Monoclinic K2CaZnSTe2 from first principles

This crystal was built from K2Cd2STe2 (C2/m) by replacing 50% of the Cd by Zn in an ordered pattern, then replacing Cd by Ca.

We optimised the atoms and lattice with plane-wave r2SCAN in our DFT code, keeping the symmetry. We then ran the hybrid HSE06 (VASP) on the result. For comparison we relaxed it with PBEsol (our DFT code) and the machine-learned potential PET-OMat-S.

Computing times, on virtual CPUs of a shared AMD EPYC server
Method | k-points | One run
r2SCAN (our DFT code) | 6×6×6 | 2.3 min on 1 CPU
PBEsol (our DFT code) | 6×6×6 | 84 s on 1 CPU
SCAN (VASP) | 6×6×6 | not given
TM (VASP) | 6×6×6 | not given
DD-r2SCANH (our DFT code) | 4×4×4 | 2.6 min on 2 CPUs
HSE06 (VASP) | 4×4×4 | not given
PET-OMat-S | n/a | under 1 s on 1 CPU
One run is the wall time to compute the 7-atom cell from scratch, at fixed geometry with those k-points, plus any analysis of its bands, orbitals and charges, which differs between methods. One run of DD-r2SCANH (our DFT code) leaves out the run for its permittivity.

Spin-orbit coupling is left out of the properties listed below, though the crystal holds Te. The formation energy's elemental references include the S8 molecule.

The crystal is monoclinic (Cm). Its primitive cell in extended XYZ format, in Å:
7
Lattice="0 -4.5013 0 -7.4682 2.2506 -0.0495 -3.0326 2.2506 -7.0051" pbc="T T T"
S -10.381 0 -7.014
K -6.665 0 -2.209
K -3.311 0 -4.772
Zn -8.126 0 -6.566
Ca -2.433 0 -0.514
Te -3.759 -2.251 -2.001
Te -7.327 2.251 -5.142

Ca has 1 S at 2.61 and 3 Te at 3.01 to 3.02 Å; Zn has 1 S at 2.30 and 3 Te at 2.78 Å.

Property | r2SCAN | HSE06 | PBEsol | PET-OMat-S
Band gap (eV) | 2.50 | 2.85 | 1.99 | n/a
Formation energy (eV/atom) | −1.315 | n/a | −1.098 | −1.126
Volume per atom (Å³) | 33.54 | n/a | 32.45 | 34.55
Mean static permittivity | 8.7 | n/a | 9.1 | n/a
Bulk modulus (GPa) | n/a | n/a | 20 | 18
Harmonic-mean electron mass (m_e) | 0.286 | n/a | 0.255 | n/a

In r2SCAN the gap is indirect; the valence edge is mainly Te p. The hybrid DD-r2SCANH in our DFT code disagrees on the band gap, giving 3.66 eV.

At 0 K, r2SCAN finds no imaginary vibration at the zone centre.